Crystal record: Au2GaSb (Pmn21)

Au2GaSb was modelled from Pt2GaSb (Pmn21; itself made from NiSi by substitution) by replacing Pt by Au.

Method
PBEsol: plane-wave DFT (VASP), gave the structure

Computing times, on virtual CPUs of a shared server
Method | k-points | One run
PBEsol (VASP) | 10×7×7 | 5.6 min on 1 CPU
MS2 (VASP) | 10×7×7 | 4 min on 4 CPUs
One run is the wall time to compute the 8-atom cell from scratch, at fixed geometry with those k-points, plus any analysis of its bands, orbitals and charges, which differs between methods.

The density of states is a broadened average over interpolated bands, and can be 20% or more from the value at the Fermi level itself.

Properties
Property | PBEsol
Formation energy (eV/atom) | −0.102
Volume per atom (Å³) | 19.88
Density of states at E_F (states/eV per atom) | 0.38

It has no band gap in PBEsol. The machine-learned potential PET-MAD-S 1.6 has no result, as it relaxes the crystal to another structure.

Structure
The crystal is orthorhombic, Pmn21 (No. 31), with a = 3.972 Å, b = 6.826 Å, c = 5.867 Å. Its sites are Ga 2a (0, 0.930, 0.397); Sb 2a (0, 0.432, 0.103); Au 2a (0, 0.806, 0.822), 2a (0, 0.241, 0.679).